Computed properties of Hf3TiS2Se6 (C2/m)

The starting structure is that of HfSe2 (P-3m1), with 1/4 of the Hf replaced by Ti and 1/4 of the Se replaced by S in one ordered arrangement.

How was it computed?
We optimised the atoms and lattice with plane-wave HSE06+D3 in VASP, keeping the symmetry. We then ran r2SCAN (our DFT code) on the result. For comparison we relaxed it with r2SCAN+D3(BJ) (our DFT code) and rVV10 (our DFT code).

Computing times, on virtual CPUs of a shared AMD EPYC server
Method | k-points | One run
HSE06+D3 (VASP) | 3×3×3 | not given
rVV10 (our DFT code) | 8×8×8 | 68 s on 4 CPUs
r2SCAN+D3(BJ) (our DFT code) | 8×8×8 | 1.9 min on 4 CPUs
r2SCAN (our DFT code) | 8×8×8 | 1.8 min on 4 CPUs
One run is the wall time to compute the 12-atom cell from scratch, at fixed geometry with those k-points, plus any analysis of its bands, orbitals and charges, which differs between methods. Semilocal runs correct the energies, forces and stresses of HSE06+D3 (VASP) for a coarse k-mesh, and a single run's time leaves them out.

The formation energy's elemental references include the S8 molecule. HSE06+D3 (VASP): In tests on layered crystals, this functional mostly had a layer's own lattice within 1%, but put the layers 2 to 3% too far apart. The HSE06+D3 k-mesh is coarse, which can put its gap about 0.1 eV off.

Where are the atoms?
data_Hf3TiS2Se6
_symmetry_space_group_name_H-M 'C2/m'
_symmetry_Int_Tables_number 12
_cell_length_a 14.007
_cell_length_b 3.661
_cell_length_c 12.658
_cell_angle_alpha 90
_cell_angle_beta 116.84
_cell_angle_gamma 90
loop_
_atom_site_label
_atom_site_fract_x
_atom_site_fract_y
_atom_site_fract_z
S1 0.3878 0 0.0282
Ti1 0 0 0.5
Se1 0.1234 0 0.7235
Se2 0.3794 0 0.5173
Se3 0.1281 0 0.2311
Hf1 0 0 0
Hf2 0.4999 0 0.2506

What does the calculation predict?
Property | HSE06+D3 | r2SCAN+D3(BJ) | r2SCAN | rVV10
Band gap (eV) | 0.87 | 0.33 | 0.33 | 0.08
Formation energy (eV/atom) | n/a | −1.562 | n/a | −1.321
Volume per atom (Å³) | 24.13 | 23.83 | n/a | 24.36

In HSE06+D3 the gap is direct; the valence edge is mainly Se p; the conduction edge is mainly Ti d.